Relaxed structures from a DFT study of Au on Ga's site in GaN (P63mc)

They can include metastable forms and reference structures, such as a clean host or a free molecule. Learned potentials proposed many of the starting structures, and made any amorphous part.

A periodic cell (AuGa35N36, charge -1, net moment 1 μB), relaxed in HSE06:
72
Lattice="9.5516 0 0 4.7758 8.2719 0 0 0 10.3689" pbc="T T T"
Ga 6.39 1.851 0.006
Ga 12.749 7.35 0.007
Au 9.707 1.692 0.192
N 3.156 1.835 1.943
N 9.541 7.356 1.948
N 6.345 1.841 1.958
N 4.762 4.597 1.95
N 7.939 4.611 1.958
N 11.125 4.601 1.955
N 6.356 7.361 1.954
N 12.721 7.356 1.963
N 9.477 1.871 2.291
Ga 1.564 0.921 2.622
Ga 4.753 0.922 2.578
Ga 3.163 3.679 2.575
Ga 6.359 3.681 2.588
Ga 9.525 3.722 2.637
Ga 4.764 6.44 2.583
Ga 7.946 6.444 2.581
Ga 11.131 6.434 2.586
Ga 7.904 0.907 2.651
N 4.775 0.923 4.533
N 3.185 3.688 4.529
N 6.366 3.683 4.543
N 4.771 6.436 4.536
N 7.963 6.444 4.534
N 11.14 6.443 4.541
N 1.606 0.918 4.578
N 7.927 0.908 4.601
N 9.55 3.72 4.59
Ga 6.353 1.847 5.198
Ga 3.195 1.852 5.171
Ga 9.541 1.855 5.155
Ga 4.775 4.601 5.181
Ga 7.951 4.614 5.196
Ga 11.15 4.611 5.193
Ga 6.369 7.346 5.173
Ga 12.731 7.347 5.197
Ga 9.55 7.359 5.186
N 6.361 1.845 7.14
N 9.553 1.845 7.112
N 3.208 1.854 7.106
N 4.775 4.594 7.134
N 7.942 4.601 7.13
N 11.159 4.604 7.128
N 6.364 7.325 7.105
N 12.737 7.341 7.137
N 9.55 7.353 7.141
Ga 1.607 0.912 7.69
Ga 4.776 0.922 7.783
Ga 7.972 0.923 7.752
Ga 3.182 3.679 7.775
Ga 6.368 3.679 7.783
Ga 9.552 3.687 7.781
Ga 4.776 6.432 7.775
Ga 7.955 6.43 7.792
Ga 11.145 6.431 7.794
N 1.788 0.799 9.559
N 7.862 0.847 9.671
N 4.801 0.928 9.734
N 3.192 3.683 9.729
N 6.374 3.683 9.736
N 9.555 3.862 9.651
N 4.783 6.429 9.728
N 7.965 6.437 9.735
N 11.163 6.448 9.74
Ga 3.192 1.839 10.344
Ga 4.781 4.595 10.364
Ga 7.987 4.596 10.36
Ga 11.126 4.6 10.355
Ga 6.378 7.353 10.354
Ga 9.556 7.35 10.355

A periodic cell (AuGa35N36, charge -1, net moment 1 μB), relaxed in DD-RSH-CAM:
72
Lattice="9.5516 0 0 4.7758 8.2719 0 0 0 10.3689" pbc="T T T"
Ga 6.365 7.344 0.003
Au 9.507 1.717 0.166
N 6.385 1.832 1.946
N 9.555 7.352 1.949
N 3.188 1.834 1.955
N 4.779 4.591 1.952
N 7.964 4.6 1.96
N 11.149 4.602 1.956
N 6.373 7.352 1.964
N 12.741 7.358 1.955
N 9.58 1.857 2.332
Ga 1.62 0.906 2.647
Ga 4.786 0.919 2.575
Ga 7.966 0.913 2.635
Ga 3.182 3.676 2.583
Ga 6.379 3.675 2.578
Ga 9.561 3.712 2.638
Ga 4.78 6.435 2.582
Ga 7.965 6.433 2.586
Ga 11.15 6.437 2.579
N 4.785 0.919 4.533
N 3.191 3.68 4.54
N 6.373 3.681 4.535
N 4.785 6.432 4.537
N 7.97 6.44 4.541
N 11.148 6.44 4.535
N 1.634 0.904 4.601
N 7.943 0.908 4.59
N 9.56 3.723 4.595
Ga 9.563 1.851 5.139
Ga 3.205 1.843 5.191
Ga 6.36 1.846 5.179
Ga 4.782 4.596 5.179
Ga 7.957 4.609 5.192
Ga 11.158 4.611 5.194
Ga 6.378 7.341 5.191
Ga 12.739 7.339 5.18
Ga 9.559 7.355 5.184
N 3.193 1.842 7.134
N 6.346 1.846 7.118
N 9.549 1.843 7.105
N 4.772 4.588 7.136
N 7.937 4.601 7.127
N 11.159 4.599 7.13
N 6.362 7.331 7.129
N 9.551 7.348 7.144
N 12.737 7.325 7.115
Ga 1.583 0.915 7.73
Ga 7.954 0.911 7.698
Ga 4.773 0.919 7.782
Ga 3.18 3.674 7.78
Ga 6.367 3.675 7.775
Ga 9.546 3.688 7.774
Ga 4.774 6.427 7.773
Ga 7.954 6.428 7.793
Ga 11.147 6.426 7.791
N 1.722 0.819 9.638
N 7.813 0.81 9.587
N 9.542 3.887 9.641
N 4.774 0.926 9.737
N 3.182 3.676 9.736
N 6.369 3.678 9.732
N 4.779 6.421 9.73
N 7.951 6.447 9.741
N 11.157 6.441 9.741
Ga 3.172 1.841 10.366
Ga 6.38 1.839 10.35
Ga 4.775 4.588 10.363
Ga 7.978 4.604 10.357
Ga 11.119 4.596 10.356
Ga 9.553 7.347 10.354
Ga 12.742 7.346 10.359

A periodic cell (AuGa35N36, charge -2), relaxed in r2SCAN:
72
Lattice="9.5516 0 0 4.7758 8.2719 0 0 0 10.3689" pbc="T T T"
Au 9.81 1.746 0.244
N 6.366 1.835 1.946
N 4.779 4.593 1.941
N 7.96 4.598 1.948
N 9.56 7.348 1.939
N 12.737 7.351 1.948
N 3.2 1.83 1.953
N 11.147 4.599 1.952
N 6.379 7.343 1.954
N 9.513 1.859 2.373
Ga 1.591 0.92 2.586
Ga 4.783 0.914 2.572
Ga 7.929 0.904 2.625
Ga 3.181 3.67 2.568
Ga 6.376 3.671 2.572
Ga 9.55 3.711 2.625
Ga 4.778 6.438 2.569
Ga 7.967 6.431 2.572
Ga 11.151 6.431 2.574
N 4.791 0.911 4.529
N 3.195 3.682 4.524
N 6.375 3.676 4.529
N 4.781 6.431 4.524
N 7.977 6.433 4.528
N 11.15 6.437 4.533
N 1.634 0.903 4.565
N 7.932 0.898 4.588
N 9.562 3.722 4.589
Ga 9.56 1.841 5.122
Ga 3.208 1.841 5.166
Ga 6.365 1.84 5.193
Ga 4.785 4.596 5.173
Ga 7.961 4.604 5.192
Ga 11.161 4.607 5.191
Ga 6.381 7.341 5.165
Ga 12.739 7.343 5.192
Ga 9.562 7.352 5.189
N 3.218 1.849 7.097
N 6.361 1.843 7.123
N 9.56 1.833 7.085
N 4.785 4.589 7.124
N 7.95 4.596 7.121
N 11.169 4.598 7.123
N 6.375 7.314 7.094
N 9.561 7.347 7.144
N 12.746 7.328 7.123
Ga 1.607 0.907 7.696
Ga 4.783 0.922 7.801
Ga 7.974 0.917 7.768
Ga 3.192 3.669 7.77
Ga 6.377 3.67 7.776
Ga 9.559 3.666 7.766
Ga 4.786 6.429 7.769
Ga 7.962 6.424 7.799
Ga 11.159 6.424 7.806
N 1.858 0.761 9.537
N 7.832 0.841 9.631
N 9.555 3.866 9.625
N 4.798 0.933 9.746
N 3.202 3.678 9.72
N 6.374 3.677 9.725
N 4.787 6.425 9.719
N 7.966 6.421 9.74
N 11.174 6.424 9.748
Ga 3.179 1.83 10.35
Ga 6.415 1.825 10.344
Ga 7.992 4.576 10.347
Ga 11.129 4.572 10.35
Ga 9.566 7.35 10.338
Ga 12.757 7.391 10.346
Ga 4.786 4.594 10.351
Ga 6.375 7.364 10.351

A periodic cell (AuGa35N36, net moment 2 μB), relaxed in DD-RSH-CAM:
72
Lattice="9.5516 0 0 4.7758 8.2719 0 0 0 10.3689" pbc="T T T"
Ga 3.185 1.852 0.013
Ga 7.937 4.602 0.011
Ga 11.159 4.588 0.017
Ga 6.366 7.327 0.007
Au 9.399 1.748 0.145
N 6.385 1.83 1.941
N 4.781 4.594 1.949
N 9.555 7.351 1.947
N 12.742 7.364 1.941
N 3.2 1.836 1.957
N 7.969 4.592 1.961
N 11.156 4.602 1.962
N 6.375 7.356 1.956
N 9.612 1.871 2.247
Ga 1.641 0.907 2.648
Ga 4.79 0.915 2.584
Ga 7.968 0.919 2.627
Ga 3.191 3.674 2.595
Ga 6.374 3.671 2.583
Ga 4.781 6.436 2.582
Ga 7.965 6.433 2.589
Ga 11.151 6.442 2.583
Ga 9.57 3.721 2.654
N 4.783 0.917 4.533
N 3.192 3.68 4.545
N 6.372 3.682 4.534
N 4.784 6.431 4.532
N 7.967 6.436 4.541
N 11.147 6.438 4.533
N 1.623 0.907 4.593
N 7.954 0.914 4.574
N 9.558 3.708 4.6
Ga 3.204 1.843 5.187
Ga 6.359 1.847 5.168
Ga 9.564 1.843 5.156
Ga 4.781 4.598 5.179
Ga 7.953 4.606 5.189
Ga 11.16 4.609 5.191
Ga 6.375 7.341 5.185
Ga 12.74 7.339 5.167
Ga 9.557 7.355 5.179
N 3.181 1.837 7.132
N 6.333 1.844 7.105
N 9.539 1.824 7.12
N 4.768 4.585 7.136
N 7.943 4.589 7.136
N 11.144 4.583 7.136
N 6.359 7.331 7.131
N 9.544 7.343 7.137
N 12.727 7.312 7.105
Ga 1.582 0.908 7.726
Ga 7.924 0.893 7.674
Ga 9.542 3.661 7.731
Ga 4.763 0.912 7.77
Ga 3.179 3.667 7.776
Ga 6.358 3.667 7.768
Ga 4.768 6.423 7.766
Ga 7.951 6.424 7.777
Ga 11.135 6.418 7.771
N 7.77 0.805 9.561
N 1.707 0.847 9.662
N 4.75 0.912 9.727
N 3.186 3.677 9.733
N 6.363 3.672 9.727
N 9.549 3.813 9.665
N 4.772 6.43 9.724
N 7.954 6.426 9.728
N 11.126 6.41 9.726
Ga 6.345 1.831 10.349
Ga 4.776 4.595 10.366
Ga 9.543 7.343 10.362
Ga 12.719 7.327 10.35

A periodic cell (AuGa35N36, charge -1, atomic moments summing to 0.8 μB), relaxed in r2SCAN:
72
Lattice="9.5516 0 0 4.7758 8.2719 0 0 0 10.3689" pbc="T T T"
Ga 6.394 1.855 0.007
Ga 12.752 7.357 0.009
Au 9.737 1.667 0.218
N 3.157 1.836 1.941
N 4.761 4.598 1.949
N 9.542 7.356 1.946
N 6.343 1.843 1.957
N 7.938 4.612 1.956
N 11.125 4.601 1.953
N 6.357 7.359 1.955
N 12.72 7.357 1.962
N 9.471 1.877 2.299
Ga 1.563 0.921 2.617
Ga 4.752 0.921 2.579
Ga 3.162 3.679 2.576
Ga 6.358 3.683 2.587
Ga 9.524 3.73 2.636
Ga 4.763 6.44 2.583
Ga 7.947 6.444 2.582
Ga 11.131 6.434 2.586
Ga 7.899 0.906 2.651
N 4.775 0.921 4.532
N 3.183 3.688 4.527
N 6.365 3.682 4.541
N 4.769 6.436 4.535
N 7.963 6.442 4.534
N 11.14 6.443 4.54
N 1.605 0.918 4.573
N 7.924 0.908 4.599
N 9.549 3.723 4.589
Ga 9.54 1.855 5.147
Ga 6.352 1.848 5.2
Ga 3.195 1.852 5.168
Ga 4.774 4.601 5.182
Ga 7.949 4.613 5.199
Ga 11.15 4.612 5.195
Ga 6.368 7.346 5.172
Ga 12.73 7.347 5.199
Ga 9.55 7.358 5.189
N 6.361 1.845 7.141
N 9.552 1.844 7.106
N 3.208 1.854 7.102
N 4.774 4.595 7.134
N 7.942 4.601 7.131
N 11.157 4.604 7.128
N 6.364 7.325 7.102
N 12.735 7.343 7.138
N 9.55 7.353 7.142
Ga 1.606 0.913 7.682
Ga 4.775 0.923 7.784
Ga 7.973 0.925 7.756
Ga 3.18 3.678 7.773
Ga 6.367 3.68 7.785
Ga 9.551 3.684 7.782
Ga 4.776 6.433 7.774
Ga 7.954 6.431 7.795
Ga 11.145 6.431 7.798
N 1.803 0.795 9.547
N 4.803 0.93 9.735
N 7.863 0.854 9.672
N 3.192 3.684 9.726
N 6.373 3.685 9.736
N 9.553 3.849 9.652
N 4.782 6.431 9.727
N 7.964 6.435 9.737
N 11.165 6.447 9.744
Ga 3.193 1.842 10.343
Ga 4.78 4.597 10.364
Ga 7.99 4.593 10.36
Ga 11.124 4.594 10.355
Ga 6.376 7.355 10.356
Ga 9.556 7.351 10.355
